Relaxed structures: Sr2TaNbO7

Biaxial strain was applied to Sr2TaNbO7 in the (001) plane. Positive strain is tensile. Indices refer to the conventional cell of the ordered crystal (Cm). The atoms and the rest of the lattice relaxed, so that the only stress is the imposed one.

Sr2TaNbO7 (Cm), relaxed in r2SCAN:
{"group": "Cm", "cell": {"a": 6.892, "b": 10.315, "c": 5.641, "beta": 102.07}, "sites": [["Nb", "2a", 0.2528, 0.5, 0.6044], ["O", "2a", 0.0006, 0, 0.4958], ["O", "2a", 0.0645, 0.5, 0.3035], ["O", "2a", 0.4289, 0, 0.7018], ["O", "4b", 0.2261, 0.1504, 0.2143], ["O", "4b", 0.2748, 0.3517, 0.7854], ["Sr", "4b", 0.4997, 0.1869, 0.0003], ["Ta", "2a", 0.252, 0, 0.3944]]}

Sr2TaNbO7 (Cm), -1.5% biaxial strain in the (001) plane, relaxed in r2SCAN:
{"group": "Cm", "cell": {"a": 6.794, "b": 10.158, "c": 5.749, "beta": 101.67}, "sites": [["Nb", "2a", 0.2504, 0.5, 0.6054], ["O", "2a", 0.0007, 0, 0.4969], ["O", "2a", 0.0641, 0.5, 0.3057], ["O", "2a", 0.4306, 0, 0.6984], ["O", "4b", 0.2244, 0.1518, 0.2154], ["O", "4b", 0.2761, 0.35, 0.7843], ["Sr", "4b", 0.4996, 0.1854, 0.0002], ["Ta", "2a", 0.2542, 0, 0.3939]]}

Sr2TaNbO7 (Cm), -1.5% biaxial strain in the (001) plane, relaxed in PBEsol:
{"group": "Cm", "cell": {"a": 6.719, "b": 10.127, "c": 5.747, "beta": 101.59}, "sites": [["Nb", "2a", 0.2511, 0, 0.3919], ["O", "2a", 0.0671, 0.5, 0.3014], ["O", "2a", 0.4368, 0, 0.6952], ["O", "2a", 0.4995, 0.5, 0.5022], ["O", "4b", 0.2223, 0.1505, 0.2128], ["O", "4b", 0.2776, 0.3478, 0.7877], ["Sr", "4b", 0.0005, 0.3157, 0.9999], ["Ta", "2a", 0.2446, 0.5, 0.6086]]}

Sr2TaNbO7 (Cm), -3% biaxial strain in the (001) plane, relaxed in r2SCAN:
{"group": "Cm", "cell": {"a": 6.69, "b": 10.003, "c": 5.863, "beta": 101.33}, "sites": [["Nb", "2a", 0.2485, 0.5, 0.607], ["O", "2a", 0.0005, 0, 0.4975], ["O", "2a", 0.0645, 0.5, 0.3084], ["O", "2a", 0.4311, 0, 0.6946], ["O", "4b", 0.2223, 0.1532, 0.2158], ["O", "4b", 0.2778, 0.3483, 0.7839], ["Sr", "4b", 0.4996, 0.1835, 0.0003], ["Ta", "2a", 0.2557, 0, 0.3926]]}

Sr2TaNbO7 (Cm), -3% biaxial strain in the (001) plane, relaxed in PBEsol:
{"group": "Cm", "cell": {"a": 6.617, "b": 9.972, "c": 5.862, "beta": 101.29}, "sites": [["Nb", "2a", 0.2473, 0.5, 0.6099], ["O", "2a", 0.0003, 0, 0.4981], ["O", "2a", 0.0643, 0.5, 0.3078], ["O", "2a", 0.4325, 0, 0.6948], ["O", "4b", 0.2203, 0.1536, 0.2125], ["O", "4b", 0.2797, 0.348, 0.787], ["Sr", "4b", 0.4995, 0.1823, 0.0002], ["Ta", "2a", 0.2567, 0, 0.39]]}

Sr2TaNbO7 (Cm), -4.5% biaxial strain in the (001) plane, relaxed in r2SCAN:
{"group": "Cm", "cell": {"a": 6.587, "b": 9.848, "c": 5.978, "beta": 101.06}, "sites": [["Nb", "2a", 0.2529, 0, 0.391], ["O", "2a", 0.0693, 0.5, 0.3092], ["O", "2a", 0.4343, 0, 0.6886], ["O", "2a", 0.4997, 0.5, 0.5022], ["O", "4b", 0.2201, 0.1533, 0.2159], ["O", "4b", 0.2799, 0.3453, 0.7843], ["Sr", "4b", 0.0004, 0.3187, 0.9997], ["Ta", "2a", 0.2431, 0.5, 0.609]]}

Sr2TaNbO7 (Cm), -4.5% biaxial strain in the (001) plane, relaxed in PBEsol:
{"group": "Cm", "cell": {"a": 6.515, "b": 9.818, "c": 5.978, "beta": 101.04}, "sites": [["Nb", "2a", 0.2538, 0, 0.3879], ["O", "2a", 0.0686, 0.5, 0.3091], ["O", "2a", 0.434, 0, 0.689], ["O", "2a", 0.4999, 0.5, 0.5015], ["O", "4b", 0.2182, 0.1536, 0.2126], ["O", "4b", 0.282, 0.345, 0.7878], ["Sr", "4b", 0.0005, 0.32, 0.9999], ["Ta", "2a", 0.2424, 0.5, 0.6118]]}

Sr2TaNbO7 (Cm), -4.5% biaxial strain in the (001) plane, other dimensions held, relaxed in r2SCAN:
{"group": "Cm", "cell": {"a": 6.587, "b": 9.848, "c": 5.628, "beta": 101.55}, "sites": [["Nb", "2a", 0.2468, 0.5, 0.6056], ["O", "2a", 0.0001, 0, 0.4971], ["O", "2a", 0.0625, 0.5, 0.2984], ["O", "2a", 0.4339, 0, 0.7042], ["O", "4b", 0.2246, 0.1579, 0.22], ["O", "4b", 0.2757, 0.3438, 0.7802], ["Sr", "4b", 0.4996, 0.1851, 0.0002], ["Ta", "2a", 0.2569, 0, 0.394]]}

Sr2TaNbO7 (Cm), -4.5% biaxial strain in the (001) plane, other dimensions held, relaxed in PBEsol:
{"group": "Cm", "cell": {"a": 6.515, "b": 9.818, "c": 5.625, "beta": 101.42}, "sites": [["Nb", "2a", 0.2544, 0, 0.3917], ["O", "2a", 0, 0, 0.5021], ["O", "2a", 0.0655, 0.5, 0.2954], ["O", "2a", 0.4371, 0, 0.7024], ["O", "4b", 0.2225, 0.1566, 0.217], ["O", "4b", 0.2774, 0.3417, 0.783], ["Sr", "4b", 0.0005, 0.3161, 0], ["Ta", "2a", 0.2421, 0.5, 0.6084]]}
